Relaxed structures: La5Ni5Cu2

In La5Ni5Cu2, one La atom in 15 (11-fold site) was replaced by Ca, Sr or Y. All runs used one cell of 36 atoms, in which the atoms and the lattice relaxed.

La5Ni5Cu2 (C2/m), relaxed in r2SCAN:
{"group": "C2/m", "cell": {"a": 14.575, "b": 3.888, "c": 11.236, "beta": 127.37}, "sites": [["Cu", "4i", 0.1525, 0.5, 0.2643], ["La", "2a", 0, 0, 0], ["La", "4i", 0.1008, 0, 0.4211], ["La", "4i", 0.1911, 0, 0.8226], ["Ni", "2d", 0, 0.5, 0.5], ["Ni", "4i", 0.0592, 0.5, 0.8594], ["Ni", "4i", 0.2188, 0.5, 0.6615]]}

La5Ni5Cu2 (C2/m), relaxed in PBEsol:
{"group": "C2/m", "cell": {"a": 14.462, "b": 3.857, "c": 11.058, "beta": 128.08}, "sites": [["Cu", "4i", 0.1507, 0.5, 0.2636], ["La", "2a", 0, 0, 0], ["La", "4i", 0.1, 0, 0.42], ["La", "4i", 0.1923, 0, 0.8231], ["Ni", "2d", 0, 0.5, 0.5], ["Ni", "4i", 0.0621, 0.5, 0.8606], ["Ni", "4i", 0.2201, 0.5, 0.6624]]}

La5Ni5Cu2 (C2/m), relaxed in HSE06:
{"group": "C2/m", "cell": {"a": 14.588, "b": 3.886, "c": 11.166, "beta": 125.83}, "sites": [["Cu", "4i", 0.1495, 0.5, 0.2603], ["La", "2a", 0, 0, 0], ["La", "4i", 0.1037, 0, 0.4269], ["La", "4i", 0.1877, 0, 0.8215], ["Ni", "2d", 0, 0.5, 0.5], ["Ni", "4i", 0.0618, 0.5, 0.8629], ["Ni", "4i", 0.2164, 0.5, 0.6608]]}

La5Ni5Cu2 (C2/m), relaxed in HISS:
{"group": "C2/m", "cell": {"a": 14.475, "b": 3.874, "c": 11.184, "beta": 124.72}, "sites": [["Cu", "4i", 0.1472, 0.5, 0.2581], ["La", "2a", 0, 0, 0], ["La", "4i", 0.1051, 0, 0.4304], ["La", "4i", 0.1849, 0, 0.8214], ["Ni", "2d", 0, 0.5, 0.5], ["Ni", "4i", 0.0646, 0.5, 0.8705], ["Ni", "4i", 0.2153, 0.5, 0.6607]]}

Ca substituting for La (11-fold site) in La5Ni5Cu2 (C2/m), 1 in 15, relaxed in r2SCAN:
36
Lattice="7.2249 -5.8311 0.0226 -7.2249 -5.8311 -0.0226 -0.4166 -5.8311 -8.962" pbc="T T T"
La -0.413 -9.714 -8.961
La -0.413 -5.835 -8.961
Ni -2.224 -11.665 -7.753
Ni 5.001 -9.716 -7.73
Ni -2.235 -7.775 -7.677
La 2.868 -11.652 -7.368
La -4.357 -9.729 -7.391
La 2.904 -7.775 -7.273
Cu -0.022 -15.527 -6.616
Cu -0.022 -11.685 -6.616
Cu -0.022 -7.775 -6.577
Ni 1.359 -13.606 -5.97
Ni 1.304 -9.734 -5.938
Ni 1.304 -5.816 -5.938
Ca -1.69 -13.606 -5.168
La -1.832 -9.764 -5.165
La -1.832 -5.785 -5.165
Ni 3.391 -9.713 -4.461
Ni -3.807 -7.775 -4.545
Ni 3.391 -5.837 -4.461
La 1.406 -11.669 -3.788
La 1.443 -7.775 -3.779
La 1.406 -3.881 -3.788
Ni -1.801 -11.658 -3.017
Ni -1.772 -7.775 -3.035
Ni -1.801 -3.892 -3.017
Cu -0.41 -9.725 -2.369
Cu -0.41 -5.825 -2.369
Cu -0.417 -1.944 -2.396
La -3.279 -9.695 -1.577
La 3.982 -7.775 -1.59
La -3.279 -5.855 -1.577
Ni 1.817 -9.722 -1.253
Ni 1.817 -5.828 -1.253
Ni -5.45 -7.775 -1.228
La 0.002 -7.775 -0.013

Ca substituting for La (11-fold site) in La5Ni5Cu2 (C2/m), 1 in 15, relaxed in PBEsol:
36
Lattice="7.1814 -5.7849 0.0054 -7.1814 -5.7849 -0.0054 -0.3934 -5.7849 -8.7252" pbc="T T T"
La -0.396 -9.638 -8.721
La -0.396 -5.789 -8.721
Ni -2.226 -11.571 -7.562
Ni 4.956 -9.64 -7.557
Ni -2.239 -7.713 -7.483
La 2.849 -11.556 -7.188
La -4.332 -9.655 -7.193
La 2.881 -7.713 -7.099
Cu -0.025 -15.406 -6.449
Cu -0.025 -11.59 -6.449
Cu -0.027 -7.713 -6.411
Ni 1.361 -13.498 -5.826
Ni 1.308 -9.656 -5.791
Ni 1.308 -5.771 -5.791
Ca -1.679 -13.498 -5.034
La -1.813 -9.685 -5.041
La -1.813 -5.742 -5.041
Ni -3.77 -7.713 -4.415
Ni 3.376 -9.639 -4.331
Ni 3.376 -5.788 -4.331
La 1.406 -11.578 -3.682
La 1.435 -7.713 -3.673
La 1.406 -3.848 -3.682
Ni -1.73 -7.713 -2.95
Ni -1.759 -11.56 -2.917
Ni -1.759 -3.866 -2.917
Cu -0.379 -9.645 -2.295
Cu -0.379 -5.781 -2.295
Cu -0.39 -1.928 -2.313
La 3.967 -7.713 -1.557
La -3.243 -9.617 -1.54
La -3.243 -5.809 -1.54
Ni 1.844 -9.646 -1.221
Ni -5.377 -7.713 -1.167
Ni 1.844 -5.78 -1.221
La 0.001 -7.713 -0.01

Ca substituting for La (11-fold site) in La5Ni5Cu2 (C2/m), 1 in 15, relaxed in HSE06:
36
Lattice="7.2581 -5.8294 0.1254 -7.2581 -5.8294 -0.1254 -0.5456 -5.8294 -9.0573" pbc="T T T"
La -0.54 -9.714 -9.054
La -0.54 -5.831 -9.054
Ni -2.372 -11.651 -7.918
Ni 4.886 -9.723 -7.793
Ni -2.377 -7.773 -7.805
La -4.457 -9.726 -7.512
La 2.801 -11.649 -7.387
La 2.831 -7.773 -7.3
Cu -0.147 -15.515 -6.717
Cu -0.147 -11.688 -6.717
Cu -0.14 -7.773 -6.664
Ni 1.309 -13.602 -6.003
Ni 1.24 -9.735 -5.971
Ni 1.24 -5.81 -5.971
Ca -1.781 -13.602 -5.206
La -1.914 -9.769 -5.19
La -1.914 -5.776 -5.19
Ni -3.884 -7.773 -4.651
Ni 3.335 -9.716 -4.469
Ni 3.335 -5.829 -4.469
La 1.365 -11.662 -3.853
La 1.365 -3.883 -3.853
La 1.41 -7.773 -3.829
Ni -1.881 -11.653 -3.075
Ni -1.846 -7.773 -3.095
Ni -1.881 -3.892 -3.075
Cu -0.419 -9.726 -2.365
Cu -0.419 -5.819 -2.365
Cu -0.413 -1.943 -2.386
La -3.342 -9.691 -1.65
La -3.342 -5.854 -1.65
La 3.969 -7.773 -1.546
Ni -5.462 -7.773 -1.264
Ni 1.832 -9.717 -1.212
Ni 1.832 -5.828 -1.212
La 0 -7.773 -0.021

Sr substituting for La (11-fold site) in La5Ni5Cu2 (C2/m), 1 in 15, relaxed in r2SCAN:
36
Lattice="7.2182 -5.8555 0.0178 -7.2182 -5.8555 -0.0178 -0.4106 -5.8555 -9.011" pbc="T T T"
La -0.424 -9.75 -9.004
La -0.424 -5.865 -9.004
Ni -2.198 -11.695 -7.874
Ni 5.02 -9.775 -7.857
Ni -2.234 -7.807 -7.716
La 2.881 -11.684 -7.423
La -4.337 -9.786 -7.441
La 2.848 -7.807 -7.419
Cu 0.009 -15.634 -6.682
Cu 0.009 -11.692 -6.682
Cu -0.016 -7.807 -6.608
Ni 1.393 -13.663 -6.043
Ni 1.386 -9.756 -5.954
Ni 1.386 -5.859 -5.954
Sr -1.791 -13.663 -5.235
La -1.824 -9.788 -5.193
La -1.824 -5.827 -5.193
Ni -3.789 -7.807 -4.583
Ni 3.34 -9.845 -4.308
Ni 3.34 -5.77 -4.308
La 1.384 -11.736 -3.826
La 1.412 -7.807 -3.81
La 1.384 -3.878 -3.826
Ni -1.736 -7.807 -3.073
Ni -1.769 -11.677 -2.963
Ni -1.769 -3.938 -2.963
Cu -0.401 -9.749 -2.37
Cu -0.401 -5.866 -2.37
Cu -0.442 -1.952 -2.372
La -3.284 -9.727 -1.613
La 3.939 -7.807 -1.565
La -3.284 -5.888 -1.613
Ni 1.832 -9.774 -1.301
Ni 1.832 -5.841 -1.301
Ni -5.46 -7.807 -1.231
La 0.023 -7.807 -0.012

Sr substituting for La (11-fold site) in La5Ni5Cu2 (C2/m), 1 in 15, relaxed in PBEsol:
36
Lattice="7.1732 -5.8091 0.0026 -7.1732 -5.8091 -0.0026 -0.3897 -5.8091 -8.7697" pbc="T T T"
La -0.405 -9.672 -8.763
La -0.405 -5.819 -8.763
Ni -2.197 -11.61 -7.675
Ni 4.976 -9.69 -7.673
Ni -2.244 -7.745 -7.493
La 2.864 -11.583 -7.237
La -4.309 -9.717 -7.239
La 2.834 -7.745 -7.218
Cu 0.006 -15.506 -6.513
Cu 0.006 -11.604 -6.513
Cu -0.022 -7.745 -6.438
Ni 1.383 -13.555 -5.901
Ni 1.368 -9.68 -5.807
Ni 1.368 -5.811 -5.807
Sr -1.773 -13.555 -5.092
La -1.803 -9.718 -5.062
La -1.803 -5.773 -5.062
Ni -3.746 -7.745 -4.482
Ni 3.32 -9.761 -4.19
Ni 3.32 -5.73 -4.19
La 1.385 -11.65 -3.716
La 1.407 -7.745 -3.698
La 1.385 -3.841 -3.716
Ni -1.707 -7.745 -2.988
Ni -1.745 -11.586 -2.867
Ni -1.745 -3.905 -2.867
Cu -0.372 -9.674 -2.297
Cu -0.372 -5.817 -2.297
Cu -0.414 -1.936 -2.293
La -3.244 -9.639 -1.568
La -3.244 -5.852 -1.568
La 3.933 -7.745 -1.524
Ni 1.863 -9.704 -1.268
Ni 1.863 -5.787 -1.268
Ni -5.389 -7.745 -1.165
La 0.033 -7.745 -0.019

Sr substituting for La (11-fold site) in La5Ni5Cu2 (C2/m), 1 in 15, relaxed in HSE06:
36
Lattice="7.236 -5.8621 0.1247 -7.236 -5.8621 -0.1247 -0.5448 -5.8621 -9.1184" pbc="T T T"
La -0.535 -13.678 -9.081
La -0.563 -9.756 -9.09
La -0.563 -5.876 -9.09
Ni -2.358 -11.712 -8.059
Ni -2.37 -7.816 -7.966
Ni 4.878 -9.783 -7.935
La -4.44 -9.788 -7.614
La 2.796 -11.707 -7.49
La 2.751 -7.816 -7.486
Cu -0.132 -15.66 -6.777
Cu -0.132 -11.696 -6.777
Cu -0.169 -7.816 -6.705
Ni 1.407 -13.678 -6.066
Ni 1.379 -9.766 -5.993
Ni 1.379 -5.866 -5.993
Sr -1.9 -13.678 -5.291
La -1.948 -9.795 -5.228
La -1.948 -5.837 -5.228
Ni -3.877 -7.816 -4.541
Ni 3.282 -9.854 -4.222
Ni 3.282 -5.779 -4.222
La 1.308 -11.742 -3.918
La 1.338 -7.816 -3.9
La 1.308 -3.89 -3.918
Ni -1.759 -7.816 -3.121
Ni -1.784 -11.673 -3.02
Ni -1.784 -3.959 -3.02
Cu -0.414 -9.751 -2.354
Cu -0.414 -5.882 -2.354
Cu -0.456 -1.954 -2.365
La -3.346 -9.74 -1.702
La -3.346 -5.892 -1.702
La 3.891 -7.816 -1.562
Ni -5.457 -7.816 -1.351
Ni 1.847 -9.781 -1.301
Ni 1.847 -5.851 -1.301

Y substituting for La (11-fold site) in La5Ni5Cu2 (C2/m), 1 in 15, relaxed in r2SCAN:
36
Lattice="7.2712 -5.8258 0.0503 -7.2712 -5.8258 -0.0503 -0.4519 -5.8258 -8.8966" pbc="T T T"
La -0.467 -13.594 -8.882
Ni -2.26 -7.768 -7.68
Ni -2.302 -11.697 -7.523
Ni 4.969 -9.664 -7.472
La 2.838 -11.668 -7.286
La -4.433 -9.693 -7.337
La 2.85 -7.768 -7.245
Cu -0.045 -15.516 -6.522
Cu -0.045 -11.672 -6.522
Cu -0.059 -7.768 -6.543
Ni 1.27 -9.717 -5.896
Ni 1.27 -5.818 -5.896
Ni 1.302 -13.594 -5.842
Y -1.723 -13.594 -5.143
La -1.866 -9.727 -5.145
La -1.866 -5.809 -5.145
Ni -3.802 -11.725 -4.646
Ni 3.469 -9.636 -4.596
Ni -3.892 -7.768 -4.427
La 1.413 -11.631 -3.728
La 1.452 -7.768 -3.749
La 1.413 -3.904 -3.728
Ni -1.812 -11.659 -3.068
Ni -1.812 -3.877 -3.068
Ni -1.808 -7.768 -2.995
Cu -0.418 -9.71 -2.358
Cu -0.418 -5.826 -2.358
Cu -0.41 -1.942 -2.41
La -3.276 -9.712 -1.564
La 4.014 -7.768 -1.594
La -3.276 -5.824 -1.564
Ni -5.444 -7.768 -1.342
Ni 1.808 -9.705 -1.208
Ni 1.808 -5.831 -1.208
La 0.007 -11.651 -0.013
La 0.007 -3.885 -0.013

Y substituting for La (11-fold site) in La5Ni5Cu2 (C2/m), 1 in 15, relaxed in PBEsol:
36
Lattice="7.2212 -5.7794 0.028 -7.2212 -5.7794 -0.028 -0.4231 -5.7794 -8.666" pbc="T T T"
La -0.451 -13.485 -8.646
Ni -2.255 -7.706 -7.504
Ni -2.301 -11.594 -7.342
Ni 4.92 -9.597 -7.314
La 2.821 -11.582 -7.114
La -4.4 -9.61 -7.142
La 2.827 -7.706 -7.088
Cu -0.047 -15.395 -6.361
Cu -0.047 -11.575 -6.361
Cu -0.06 -7.706 -6.378
Ni 1.28 -9.639 -5.754
Ni 1.28 -5.773 -5.754
Ni 1.308 -13.485 -5.699
Y -1.704 -13.485 -5.016
La -1.846 -9.642 -5.02
La -1.846 -5.769 -5.02
Ni -3.764 -11.629 -4.506
Ni 3.458 -9.562 -4.478
Ni -3.855 -7.706 -4.271
La 1.419 -11.533 -3.628
La 1.45 -7.706 -3.648
La 1.419 -3.878 -3.628
Ni -1.764 -11.561 -2.97
Ni -1.764 -3.851 -2.97
Ni -1.762 -7.706 -2.904
Cu -0.387 -9.63 -2.289
Cu -0.387 -5.782 -2.289
Cu -0.381 -1.926 -2.332
La 3.996 -7.706 -1.57
La -3.237 -9.643 -1.515
La -3.237 -5.769 -1.515
Ni -5.365 -7.706 -1.288
Ni 1.83 -9.619 -1.17
Ni 1.83 -5.792 -1.17
La 0.003 -11.556 -0.007
La 0.003 -3.856 -0.007

Y substituting for La (11-fold site) in La5Ni5Cu2 (C2/m), 1 in 15, relaxed in HSE06:
36
Lattice="7.2761 -5.8248 0.1656 -7.2761 -5.8248 -0.1656 -0.5923 -5.8248 -9.0294" pbc="T T T"
Ni -2.401 -7.766 -7.808
Ni -2.439 -11.682 -7.648
La -4.507 -9.689 -7.485
Ni 4.837 -9.676 -7.482
La 2.769 -11.668 -7.32
La 2.767 -7.766 -7.293
Cu -0.155 -15.504 -6.655
Cu -0.155 -11.678 -6.655
Cu -0.171 -7.766 -6.673
Ni 1.177 -9.716 -5.956
Ni 1.177 -5.816 -5.956
Ni 1.204 -13.591 -5.903
Y -1.816 -13.591 -5.197
La -1.92 -9.73 -5.182
La -1.92 -5.803 -5.182
Ni -3.877 -11.712 -4.848
Ni 3.399 -9.645 -4.682
Ni -3.956 -7.766 -4.647
La 1.371 -11.635 -3.801
La 1.433 -7.766 -3.82
La 1.371 -3.898 -3.801
Ni -1.935 -11.665 -3.15
Ni -1.935 -3.867 -3.15
Ni -1.939 -7.766 -3.073
Cu -0.426 -9.703 -2.375
Cu -0.426 -5.83 -2.375
Cu -0.424 -1.942 -2.423
La -3.332 -9.709 -1.627
La -3.332 -5.824 -1.627
La 3.973 -7.766 -1.523
Ni -5.463 -7.766 -1.375
Ni 1.81 -9.706 -1.148
Ni 1.81 -5.827 -1.148
La 0.013 -11.646 -0.032
La -0.007 -7.766 -0.017
La 0.013 -3.887 -0.032

Y substituting for La (11-fold site) in La5Ni5Cu2 (C2/m), 1 in 15, relaxed in HISS:
36
Lattice="7.2447 -5.8094 0.2124 -7.2447 -5.8094 -0.2124 -0.6468 -5.8094 -9.1386" pbc="T T T"
Ni -2.428 -7.746 -7.956
Ni -2.47 -11.65 -7.763
La -4.506 -9.661 -7.597
Ni 4.775 -9.651 -7.551
La 2.739 -11.64 -7.385
La 2.724 -7.746 -7.361
Cu -0.225 -7.746 -6.768
Cu -0.198 -15.46 -6.746
Cu -0.198 -11.651 -6.746
Ni 1.171 -13.555 -5.962
Ni 1.14 -9.689 -6.017
Ni 1.14 -5.803 -6.017
Y -1.839 -13.555 -5.251
La -1.937 -9.704 -5.23
La -1.937 -5.788 -5.23
Ni -3.884 -11.676 -4.946
Ni 3.361 -9.626 -4.734
Ni -3.966 -7.746 -4.73
La 1.35 -11.606 -3.858
La 1.43 -7.746 -3.88
La 1.35 -3.886 -3.858
Ni -1.966 -11.639 -3.204
Ni -1.966 -3.853 -3.204
Ni -1.974 -7.746 -3.118
Cu -0.427 -9.67 -2.395
Cu -0.427 -5.821 -2.395
Cu -0.427 -1.936 -2.44
La -3.358 -9.683 -1.672
La -3.358 -5.808 -1.672
La 3.919 -7.746 -1.522
Ni -5.46 -7.746 -1.378
Ni 1.782 -9.679 -1.108
Ni 1.782 -5.812 -1.108
La 0.003 -11.613 -0.037
La -0.015 -7.746 -0.018
La 0.003 -3.879 -0.037
